Relaxed structures: NbN

Films of NbN with (10-10) faces were cut to different thicknesses. Each has the bulk's composition, and bare surfaces. The in-plane lattice was held at the bulk's, and all atoms relaxed.

The (10-10) surface of NbN (P63/mmc), 10.3 Å film, relaxed in PBEsol (VASP):
16
Lattice="2.9577 0 0 0 5.5031 0 0 0 22.3964" pbc="T T F"
Nb 0 1.376 6.693
N 1.479 0.019 7.36
N 1.479 2.733 7.36
Nb 0 4.127 8.135
Nb 1.479 1.376 9.13
N 0 2.755 9.916
N 0 5.499 9.916
Nb 1.479 4.127 10.72
Nb 0 1.376 11.677
N 1.479 0.004 12.481
N 1.479 2.748 12.481
Nb 0 4.127 13.266
Nb 1.479 1.376 14.261
N 0 2.77 15.036
N 0 5.484 15.036
Nb 1.479 4.127 15.704
